Relaxed structures: AuNbS3

In AuNbS3, every Au atom was replaced by Cu, Ag or In. Each began in the structure of AuNbS3, and the atoms and the lattice relaxed within its symmetry.

AuNbS3 (P21/m), relaxed in rev-vdW-DF2 (VASP):
{"group": "P2_1/m", "cell": {"a": 7.505, "b": 3.277, "c": 9.007, "beta": 107.76}, "sites": [["Au", "2e", 0.0076, 0.75, 0.2965], ["Nb", "2e", 0.465, 0.25, 0.1973], ["S", "2e", 0.2863, 0.25, 0.6722], ["S", "2e", 0.3237, 0.75, 0.9868], ["S", "2e", 0.3259, 0.75, 0.3372]]}

CuNbS3 (P21/m), relaxed in rev-vdW-DF2 (VASP):
{"group": "P2_1/m", "cell": {"a": 7.142, "b": 3.387, "c": 7.559, "beta": 115.11}, "sites": [["Cu", "2e", 0.2252, 0.75, 0.1693], ["Nb", "2e", 0.2571, 0.75, 0.7411], ["S", "2e", 0.036, 0.75, 0.343], ["S", "2e", 0.3416, 0.25, 0.0242], ["S", "2e", 0.4171, 0.25, 0.6114]]}

AgNbS3 (P21/m), relaxed in rev-vdW-DF2 (VASP):
{"group": "P2_1/m", "cell": {"a": 7.836, "b": 3.284, "c": 8.133, "beta": 107.73}, "sites": [["Ag", "2e", 0.2823, 0.75, 0.3201], ["Nb", "2e", 0.2821, 0.75, 0.8091], ["S", "2e", 0.039, 0.25, 0.7353], ["S", "2e", 0.3665, 0.25, 0.0548], ["S", "2e", 0.3878, 0.25, 0.6287]]}

InNbS3 (P21/m), relaxed in rev-vdW-DF2 (VASP):
{"group": "P2_1/m", "cell": {"a": 7.746, "b": 3.354, "c": 8.164, "beta": 110.6}, "sites": [["In", "2e", 0.226, 0.25, 0.0219], ["Nb", "2e", 0.2616, 0.25, 0.5354], ["S", "2e", 0.0226, 0.75, 0.359], ["S", "2e", 0.3615, 0.75, 0.7844], ["S", "2e", 0.3765, 0.75, 0.3626]]}

InNbS3 (P21/m), relaxed in LDA (SIESTA):
{"group": "P2_1/m", "cell": {"a": 7.643, "b": 3.301, "c": 8.023, "beta": 111.32}, "sites": [["In", "2e", 0.2235, 0.25, 0.0209], ["Nb", "2e", 0.263, 0.25, 0.5371], ["S", "2e", 0.02, 0.75, 0.3572], ["S", "2e", 0.3657, 0.75, 0.79], ["S", "2e", 0.3739, 0.75, 0.359]]}

InNbS3 (P21/m), held on the lattice of AuNbS3, relaxed in r2SCAN+D3(BJ) (VASP):
{"group": "P2_1/m", "cell": {"a": 7.454, "b": 3.284, "c": 9.045, "beta": 108.03}, "sites": [["In", "2e", 0.008, 0.75, 0.1538], ["Nb", "2e", 0.4822, 0.75, 0.7816], ["S", "2e", 0.2244, 0.25, 0.6722], ["S", "2e", 0.3476, 0.75, 0.014], ["S", "2e", 0.3597, 0.75, 0.3443]]}

InNbS3 (P21/m), held on the lattice of AuNbS3, relaxed in rev-vdW-DF2 (VASP):
{"group": "P2_1/m", "cell": {"a": 7.505, "b": 3.277, "c": 9.007, "beta": 107.77}, "sites": [["In", "2e", 0.0059, 0.75, 0.1574], ["Nb", "2e", 0.4849, 0.75, 0.7802], ["S", "2e", 0.2293, 0.25, 0.6673], ["S", "2e", 0.3468, 0.75, 0.013], ["S", "2e", 0.3591, 0.75, 0.3479]]}
